Relaxed structures: NaSr2TlCl6

In NaSr2TlCl6, one Tl atom in 4 was replaced by Zn or In. All runs used one cell of 40 atoms, in which the atoms and the lattice relaxed.

NaSr2TlCl6 (R3), relaxed in HSE06:
{"group": "R3", "cell": {"a": 7.507, "c": 19.801}, "sites": [["Cl", "9b", 0.0257, 0.3509, 0.2721], ["Cl", "9b", 0.0768, 0.7152, 0.7676], ["Na", "3a", 0, 0, 0.9999], ["Sr", "3a", 0, 0, 0.2021], ["Sr", "3a", 0, 0, 0.6944], ["Tl", "3a", 0, 0, 0.484]]}

NaSr2TlCl6 (R3), relaxed in PBEsol:
{"group": "R3", "cell": {"a": 7.406, "c": 19.423}, "sites": [["Cl", "9b", 0.0046, 0.3118, 0.3956], ["Cl", "9b", 0.0303, 0.6237, 0.5658], ["Na", "3a", 0, 0, 0.0007], ["Sr", "3a", 0, 0, 0.3046], ["Sr", "3a", 0, 0, 0.7974], ["Tl", "3a", 0, 0, 0.5133]]}

NaSr2TlCl6 (R3), relaxed in r2SCAN+rVV10:
{"group": "R3", "cell": {"a": 7.433, "c": 19.338}, "sites": [["Cl", "9b", 0.0212, 0.3528, 0.0623], ["Cl", "9b", 0.0295, 0.6207, 0.5653], ["Na", "3a", 0, 0, 0.9996], ["Sr", "3a", 0, 0, 0.3054], ["Sr", "3a", 0, 0, 0.7957], ["Tl", "3a", 0, 0, 0.5169]]}

Zn substituting for Tl in NaSr2TlCl6 (R3), 1 in 4, spin-polarized, relaxed in HSE06:
{"group": "R3", "cell": {"a": 14.864, "c": 19.854}, "sites": [["Cl", "9b", 0.0014, 0.3422, 0.3936], ["Cl", "9b", 0.0115, 0.836, 0.7307], ["Cl", "9b", 0.039, 0.6794, 0.2315], ["Cl", "9b", 0.0409, 0.1871, 0.2318], ["Cl", "9b", 0.1546, 0.0239, 0.901], ["Cl", "9b", 0.1586, 0.6734, 0.7276], ["Cl", "9b", 0.1609, 0.1585, 0.389], ["Cl", "9b", 0.1697, 0.4915, 0.2318], ["Na", "3a", 0, 0, 0.002], ["Na", "9b", 0.1633, 0.8284, 0.3333], ["Sr", "3a", 0, 0, 0.3057], ["Sr", "3a", 0, 0, 0.8008], ["Sr", "9b", 0.0043, 0.5014, 0.3063], ["Sr", "9b", 0.1697, 0.3412, 0.1307], ["Tl", "9b", 0.1646, 0.8296, 0.8491], ["Zn", "3a", 0, 0, 0.524]]}

Zn substituting for Tl in NaSr2TlCl6 (R3), 1 in 4, spin-polarized, relaxed in PBEsol:
{"group": "R3", "cell": {"a": 14.669, "c": 19.411}, "sites": [["Cl", "9b", 0.0021, 0.3436, 0.3945], ["Cl", "9b", 0.0044, 0.8472, 0.3957], ["Cl", "9b", 0.0125, 0.8346, 0.7314], ["Cl", "9b", 0.0358, 0.6807, 0.2321], ["Cl", "9b", 0.0403, 0.1873, 0.2326], ["Cl", "9b", 0.1531, 0.0202, 0.9009], ["Cl", "9b", 0.1587, 0.6747, 0.7273], ["Cl", "9b", 0.173, 0.493, 0.231], ["Na", "3a", 0, 0, 0.0027], ["Na", "9b", 0.1641, 0.8284, 0.3339], ["Sr", "3a", 0, 0, 0.306], ["Sr", "3a", 0, 0, 0.7998], ["Sr", "9b", 0.005, 0.5009, 0.304], ["Sr", "9b", 0.1703, 0.3414, 0.1304], ["Tl", "9b", 0.1663, 0.8305, 0.8458], ["Zn", "3a", 0, 0, 0.5139]]}

Zn substituting for Tl in NaSr2TlCl6 (R3), 1 in 4, spin-polarized, relaxed in r2SCAN:
{"group": "R3", "cell": {"a": 14.784, "c": 19.674}, "sites": [["Cl", "9b", 0.0051, 0.3274, 0.7285], ["Cl", "9b", 0.0101, 0.8332, 0.7321], ["Cl", "9b", 0.0395, 0.6785, 0.2306], ["Cl", "9b", 0.0408, 0.1883, 0.232], ["Cl", "9b", 0.1543, 0.0227, 0.9014], ["Cl", "9b", 0.1601, 0.6736, 0.7281], ["Cl", "9b", 0.1629, 0.1619, 0.3873], ["Cl", "9b", 0.1702, 0.012, 0.5661], ["Na", "3a", 0, 0, 0.002], ["Na", "9b", 0.164, 0.8269, 0.3319], ["Sr", "3a", 0, 0, 0.3059], ["Sr", "3a", 0, 0, 0.8004], ["Sr", "9b", 0.0047, 0.501, 0.3068], ["Sr", "9b", 0.1692, 0.342, 0.1301], ["Tl", "9b", 0.1635, 0.8283, 0.8496], ["Zn", "3a", 0, 0, 0.5202]]}

Zn substituting for Tl in NaSr2TlCl6 (R3), 1 in 4, spin-polarized, relaxed in r2SCAN+rVV10:
{"group": "R3", "cell": {"a": 14.709, "c": 19.383}, "sites": [["Cl", "9b", 0.0006, 0.837, 0.3869], ["Cl", "9b", 0.0029, 0.3237, 0.7299], ["Cl", "9b", 0.0096, 0.8312, 0.7333], ["Cl", "9b", 0.0402, 0.6774, 0.2294], ["Cl", "9b", 0.0415, 0.1888, 0.2318], ["Cl", "9b", 0.1537, 0.0211, 0.9018], ["Cl", "9b", 0.1613, 0.6737, 0.7283], ["Cl", "9b", 0.1686, 0.0124, 0.5661], ["Na", "3a", 0, 0, 0.0027], ["Na", "9b", 0.1643, 0.8257, 0.3313], ["Sr", "3a", 0, 0, 0.3057], ["Sr", "3a", 0, 0, 0.7996], ["Sr", "9b", 0.0049, 0.5003, 0.3066], ["Sr", "9b", 0.1685, 0.3423, 0.1289], ["Tl", "9b", 0.163, 0.827, 0.8512], ["Zn", "3a", 0, 0, 0.517]]}

In substituting for Tl in NaSr2TlCl6 (R3), 1 in 4, relaxed in HSE06:
{"group": "R3", "cell": {"a": 15.009, "c": 19.79}, "sites": [["Cl", "9b", 0.0128, 0.3375, 0.7277], ["Cl", "9b", 0.0128, 0.8372, 0.728], ["Cl", "9b", 0.0381, 0.6811, 0.2325], ["Cl", "9b", 0.0385, 0.181, 0.2326], ["Cl", "9b", 0.1435, 0.4628, 0.2321], ["Cl", "9b", 0.1526, 0.0244, 0.8989], ["Cl", "9b", 0.1575, 0.154, 0.3951], ["Cl", "9b", 0.1625, 0.6754, 0.7278], ["In", "3a", 0, 0, 0.5155], ["Na", "3a", 0, 0, 0], ["Na", "9b", 0.1667, 0.8332, 0.3334], ["Sr", "3a", 0, 0, 0.3059], ["Sr", "3a", 0, 0, 0.7977], ["Sr", "9b", 0.0002, 0.5002, 0.3055], ["Sr", "9b", 0.1667, 0.8332, 0.1312], ["Tl", "9b", 0, 0.4999, 0.5159]]}

In substituting for Tl in NaSr2TlCl6 (R3), 1 in 4, relaxed in PBEsol:
{"group": "R3", "cell": {"a": 14.811, "c": 19.4}, "sites": [["Cl", "9b", 0.013, 0.3357, 0.7287], ["Cl", "9b", 0.013, 0.8353, 0.7291], ["Cl", "9b", 0.0363, 0.6821, 0.2326], ["Cl", "9b", 0.0368, 0.182, 0.2327], ["Cl", "9b", 0.1462, 0.4645, 0.2321], ["Cl", "9b", 0.1516, 0.0217, 0.899], ["Cl", "9b", 0.1552, 0.1536, 0.3965], ["Cl", "9b", 0.1643, 0.6775, 0.7289], ["In", "3a", 0, 0, 0.5126], ["Na", "3a", 0, 0, 0.0007], ["Na", "9b", 0.1668, 0.3336, 0.3341], ["Sr", "3a", 0, 0, 0.3049], ["Sr", "3a", 0, 0, 0.7971], ["Sr", "9b", 0.0002, 0.5001, 0.3044], ["Sr", "9b", 0.1666, 0.8332, 0.1307], ["Tl", "9b", 0, 0.4999, 0.5133]]}

In substituting for Tl in NaSr2TlCl6 (R3), 1 in 4, relaxed in r2SCAN:
{"group": "R3", "cell": {"a": 14.949, "c": 19.595}, "sites": [["Cl", "9b", 0.0111, 0.3349, 0.7281], ["Cl", "9b", 0.0111, 0.8345, 0.7285], ["Cl", "9b", 0.0374, 0.6815, 0.2325], ["Cl", "9b", 0.0379, 0.1813, 0.2325], ["Cl", "9b", 0.1443, 0.4632, 0.2319], ["Cl", "9b", 0.1522, 0.0234, 0.8987], ["Cl", "9b", 0.1565, 0.1557, 0.3959], ["Cl", "9b", 0.1653, 0.6764, 0.7283], ["In", "3a", 0, 0, 0.5163], ["Na", "3a", 0, 0, 0.9995], ["Na", "9b", 0.1667, 0.8333, 0.333], ["Sr", "3a", 0, 0, 0.3061], ["Sr", "3a", 0, 0, 0.7967], ["Sr", "9b", 0, 0.5001, 0.797], ["Sr", "9b", 0.0001, 0.5001, 0.3054], ["Tl", "9b", 0.1664, 0.3333, 0.8492]]}

In substituting for Tl in NaSr2TlCl6 (R3), 1 in 4, relaxed in r2SCAN+rVV10:
{"group": "R3", "cell": {"a": 14.869, "c": 19.306}, "sites": [["Cl", "9b", 0.0005, 0.3436, 0.3952], ["Cl", "9b", 0.0018, 0.8446, 0.3968], ["Cl", "9b", 0.0098, 0.8321, 0.729], ["Cl", "9b", 0.0371, 0.6818, 0.2322], ["Cl", "9b", 0.0378, 0.1813, 0.2322], ["Cl", "9b", 0.1444, 0.463, 0.2314], ["Cl", "9b", 0.152, 0.0232, 0.8982], ["Cl", "9b", 0.1678, 0.6775, 0.7288], ["In", "3a", 0, 0, 0.5178], ["Na", "3a", 0, 0, 0.9994], ["Na", "9b", 0.1667, 0.3333, 0.3331], ["Sr", "3a", 0, 0, 0.3062], ["Sr", "3a", 0, 0, 0.7951], ["Sr", "9b", 0.0001, 0.5001, 0.305], ["Sr", "9b", 0.0002, 0.5004, 0.7956], ["Tl", "9b", 0.1663, 0.3334, 0.8502]]}
